Relaxed structures: NiP

Films of NiP were cut with (001) or (010) faces. Each has the bulk's composition, and bare surfaces. The in-plane lattice was held at the bulk's, and all atoms relaxed.

The (001) surface of NiP (Pbca), 8.9 Å film, relaxed in PBEsol (VASP):
24
Lattice="4.7951 0 0 0 6.8758 0 0 0 21.2531" pbc="T T F"
P 4.149 2.922 6.828
P 3.044 6.359 6.828
P 1.477 0.493 7.924
Ni 4.17 1.029 7.894
P 0.921 3.931 7.924
Ni 3.023 4.466 7.894
Ni 2.343 2.31 8.963
Ni 0.055 5.748 8.963
Ni 4.766 2.729 9.538
Ni 2.427 6.167 9.538
P 3.946 0.752 10.185
P 3.246 4.19 10.185
P 1.549 2.686 11.068
P 0.849 6.124 11.068
Ni 2.368 0.709 11.715
Ni 0.029 4.147 11.715
Ni 4.74 1.128 12.29
Ni 2.453 4.566 12.29
P 3.874 2.945 13.329
P 3.318 6.383 13.329
Ni 1.773 2.409 13.359
Ni 0.625 5.847 13.359
P 1.751 0.516 14.425
P 0.646 3.954 14.425
